Relaxed structures: TiTa3Mo4

Biaxial strain was applied to TiTa3Mo4 in the (010) plane. Positive strain is tensile. Indices refer to the conventional cell of the ordered crystal (Cmm2). The atoms and the rest of the lattice relaxed, so that the only stress is the imposed one.

TiTa3Mo4 (Cmm2), relaxed in r2SCAN (VASP):
{"group": "Cmm2", "cell": {"a": 3.207, "b": 4.639, "c": 17.867}, "sites": [["Mo", "2a", 0, 0, 0.2485], ["Mo", "2a", 0, 0, 0.9968], ["Mo", "2b", 0, 0.5, 0.6256], ["Mo", "2b", 0, 0.5, 0.8769], ["Ta", "2a", 0, 0, 0.7503], ["Ta", "2b", 0, 0.5, 0.1229], ["Ta", "2b", 0, 0.5, 0.3728], ["Ti", "2a", 0, 0, 0.5062]]}

TiTa3Mo4 (Cmm2), -0.5% biaxial strain in the (010) plane, relaxed in r2SCAN (VASP):
{"group": "Cmm2", "cell": {"a": 3.191, "b": 4.665, "c": 17.778}, "sites": [["Mo", "2a", 0, 0, 0.2487], ["Mo", "2a", 0, 0, 0.9968], ["Mo", "2b", 0, 0.5, 0.6255], ["Mo", "2b", 0, 0.5, 0.8768], ["Ta", "2a", 0, 0, 0.7501], ["Ta", "2b", 0, 0.5, 0.1231], ["Ta", "2b", 0, 0.5, 0.3728], ["Ti", "2a", 0, 0, 0.5062]]}

TiTa3Mo4 (Cmm2), -0.5% biaxial strain in the (010) plane, relaxed in PBEsol (GPAW):
{"group": "Cmm2", "cell": {"a": 3.17, "b": 4.605, "c": 17.703}, "sites": [["Mo", "2a", 0, 0, 0.2489], ["Mo", "2a", 0, 0, 0.9968], ["Mo", "2b", 0, 0.5, 0.625], ["Mo", "2b", 0, 0.5, 0.8766], ["Ta", "2a", 0, 0, 0.7501], ["Ta", "2b", 0, 0.5, 0.123], ["Ta", "2b", 0, 0.5, 0.3737], ["Ti", "2a", 0, 0, 0.5059]]}

TiTa3Mo4 (Cmm2), +0.5% biaxial strain in the (010) plane, relaxed in r2SCAN (VASP):
{"group": "Cmm2", "cell": {"a": 3.223, "b": 4.611, "c": 17.957}, "sites": [["Mo", "2a", 0, 0, 0.2484], ["Mo", "2a", 0, 0, 0.9968], ["Mo", "2b", 0, 0.5, 0.6258], ["Mo", "2b", 0, 0.5, 0.8769], ["Ta", "2a", 0, 0, 0.7505], ["Ta", "2b", 0, 0.5, 0.1227], ["Ta", "2b", 0, 0.5, 0.3729], ["Ti", "2a", 0, 0, 0.5061]]}

TiTa3Mo4 (Cmm2), +0.5% biaxial strain in the (010) plane, relaxed in PBEsol (GPAW):
{"group": "Cmm2", "cell": {"a": 3.201, "b": 4.55, "c": 17.881}, "sites": [["Mo", "2a", 0, 0, 0.2487], ["Mo", "2a", 0, 0, 0.9968], ["Mo", "2b", 0, 0.5, 0.6252], ["Mo", "2b", 0, 0.5, 0.8768], ["Ta", "2a", 0, 0, 0.7505], ["Ta", "2b", 0, 0.5, 0.1227], ["Ta", "2b", 0, 0.5, 0.3737], ["Ti", "2a", 0, 0, 0.5056]]}

TiTa3Mo4 (Cmm2), +1% biaxial strain in the (010) plane, relaxed in r2SCAN (VASP):
{"group": "Cmm2", "cell": {"a": 3.239, "b": 4.581, "c": 18.046}, "sites": [["Mo", "2a", 0, 0, 0.2483], ["Mo", "2a", 0, 0, 0.9967], ["Mo", "2b", 0, 0.5, 0.6258], ["Mo", "2b", 0, 0.5, 0.8769], ["Ta", "2a", 0, 0, 0.7507], ["Ta", "2b", 0, 0.5, 0.1225], ["Ta", "2b", 0, 0.5, 0.373], ["Ti", "2a", 0, 0, 0.506]]}

TiTa3Mo4 (Cmm2), +1% biaxial strain in the (010) plane, relaxed in PBEsol (GPAW):
{"group": "Cmm2", "cell": {"a": 3.217, "b": 4.527, "c": 17.97}, "sites": [["Mo", "2a", 0, 0, 0.2485], ["Mo", "2a", 0, 0, 0.9968], ["Mo", "2b", 0, 0.5, 0.6254], ["Mo", "2b", 0, 0.5, 0.8768], ["Ta", "2a", 0, 0, 0.7507], ["Ta", "2b", 0, 0.5, 0.1225], ["Ta", "2b", 0, 0.5, 0.3737], ["Ti", "2a", 0, 0, 0.5056]]}

TiTa3Mo4 (Cmm2), +1% biaxial strain in the (010) plane, other dimensions held, relaxed in r2SCAN (VASP):
{"group": "Cmm2", "cell": {"a": 3.239, "b": 4.639, "c": 18.046}, "sites": [["Mo", "2a", 0, 0, 0.248], ["Mo", "2a", 0, 0, 0.9967], ["Mo", "2b", 0, 0.5, 0.6262], ["Mo", "2b", 0, 0.5, 0.8771], ["Ta", "2a", 0, 0, 0.7508], ["Ta", "2b", 0, 0.5, 0.1225], ["Ta", "2b", 0, 0.5, 0.3722], ["Ti", "2a", 0, 0, 0.5064]]}

TiTa3Mo4 (Cmm2), +1% biaxial strain in the (010) plane, other dimensions held, relaxed in PBEsol (GPAW):
{"group": "Cmm2", "cell": {"a": 3.217, "b": 4.576, "c": 17.97}, "sites": [["Mo", "2a", 0, 0, 0.2483], ["Mo", "2a", 0, 0, 0.9967], ["Mo", "2b", 0, 0.5, 0.6257], ["Mo", "2b", 0, 0.5, 0.877], ["Ta", "2a", 0, 0, 0.7508], ["Ta", "2b", 0, 0.5, 0.1224], ["Ta", "2b", 0, 0.5, 0.3731], ["Ti", "2a", 0, 0, 0.506]]}
